Relaxed structures: Y2AlSnGe2

The outermost plane of Y on both faces of a (100) film of Y2AlSnGe2 was replaced by Sc, La or Lu. The film has 12 atoms in its cell. They relaxed, at the in-plane lattice that an earlier step gave it.

A (100) film of Y2AlSnGe2, about 10 Å thick (on the ordered crystal's own axes), relaxed in PBE (GPAW):
12
Lattice="4.25 0 0 0 6.0164 0 0 0 22.0963" pbc="T T F"
Ge 0 1.4 6.832
Y 0 4.3 6.834
Sn 2.125 6.003 8.255
Al 2.125 2.84 8.518
Ge 0 4.14 9.708
Y 0 1.154 10.267
Y 2.125 3.985 11.829
Ge 2.125 0.999 12.388
Al 0 2.299 13.579
Sn 0 5.152 13.841
Y 2.125 0.838 15.262
Ge 2.125 3.739 15.264

A (100) film of Y2AlSnGe2, about 10 Å thick (on the ordered crystal's own axes), with Sc for the outermost Y, relaxed in PBE (GPAW):
12
Lattice="4.25 0 0 0 6.0164 0 0 0 21.4602" pbc="T T F"
Ge 0 1.689 6.475
Sc 0 4.469 6.778
Sn 2.125 0.234 7.714
Al 2.125 3.059 8.27
Ge 0 4.241 9.485
Y 0 1.206 9.889
Y 2.125 3.933 11.572
Ge 2.125 0.898 11.975
Al 0 2.079 13.191
Sn 0 4.905 13.746
Sc 2.125 0.67 14.683
Ge 2.125 3.45 14.985

A (100) film of Y2AlSnGe2, about 10 Å thick (on the ordered crystal's own axes), with La for the outermost Y, relaxed in PBE (GPAW):
12
Lattice="4.25 0 0 0 6.0164 0 0 0 21.4602" pbc="T T F"
La 0 4.189 6.276
Ge 0 1.242 6.671
Sn 2.125 5.796 8.093
Al 2.125 2.676 8.154
Ge 0 4.033 9.329
Y 0 1.101 10.005
Y 2.125 4.037 11.455
Ge 2.125 1.106 12.131
Al 0 2.463 13.307
Sn 0 5.359 13.368
Ge 2.125 3.897 14.789
La 2.125 0.95 15.184

A (100) film of Y2AlSnGe2, about 10 Å thick (on the ordered crystal's own axes), with Lu for the outermost Y, relaxed in PBE (GPAW):
12
Lattice="4.25 0 0 0 6.0164 0 0 0 21.4602" pbc="T T F"
Ge 0 1.656 6.197
Lu 0 4.563 6.673
Sn 2.125 0.501 7.569
Al 2.125 3.256 8.369
Ge 0 4.275 9.551
Y 0 1.235 9.834
Y 2.125 3.903 11.626
Ge 2.125 0.864 11.909
Al 0 1.883 13.091
Sn 0 4.638 13.891
Lu 2.125 0.576 14.788
Ge 2.125 3.483 15.264
